Computed properties of YAu4Cu2 (I4/mmm)

This crystal was built from LaAu4Ag2 (I4/mmm) by replacing La by Y, then replacing Ag by Cu.

r2SCAN: meta-GGA DFT (VASP), gave the structure
PET-OMAD-S: machine-learned potential, relaxed for itself

Computing times, on virtual CPUs of a shared AMD EPYC server
Method | k-points | One run
r2SCAN (VASP) | 9×9×9 | 4.5 min on 8 CPUs
PET-OMAD-S | n/a | under 1 s on 1 CPU
One run is the wall time to compute the 7-atom cell from scratch, at fixed geometry with those k-points, plus any analysis of its bands, orbitals and charges, which differs between methods.

Optical values are for the mean permittivity over polarisations, from direct transitions, broadened by 0.1 eV or more, and lack excitons, local fields and phonons. They have a k-mesh of their own (14×14×14), which can leave them a few per cent off. Free electrons have Gaussian fillings of 0.2 eV here, and an assumed damping of 0.1 eV. In tests on known metals, the reflectance of orange or red light was typically 5 points off, but up to 30 in coloured ones such as copper and gold. In tests on known crystals, the index and extinction at 193 nm were typically 0.1 off, and at times 0.6. The density of states is a broadened average over interpolated bands, and can be 20% or more from the value at the Fermi level itself.

Formation energy (eV/atom): r2SCAN gives −0.419, PET-OMAD-S gives −0.393
Volume per atom (Å³): r2SCAN gives 17.60, PET-OMAD-S gives 17.06
Reflectance at 589 nm (%): r2SCAN gives 63.0
Refractive index at 589 nm: r2SCAN gives 2.02
Extinction coefficient at 193 nm: r2SCAN gives 1.82
Bulk modulus (GPa): PET-OMAD-S gives 133
Density of states at E_F (states/eV per atom): r2SCAN gives 0.48

It has no band gap in r2SCAN.

At 0 K, PET-OMAD-S finds no imaginary vibration in a supercell of 56 atoms.

The crystal is tetragonal (I4/mmm). Its primitive cell in fractional coordinates:
a, b, c = 5.519, 5.519, 5.519 Å; α, β, γ = 102.79°, 102.79°, 123.85°
Cu 0.75 0.25 0.5
Cu 0.25 0.75 0.5
Y 0 0 0
Au 0.299 0.299 0.598
Au 0.701 0.701 0.402
Au 0.299 0.701 0
Au 0.701 0.299 0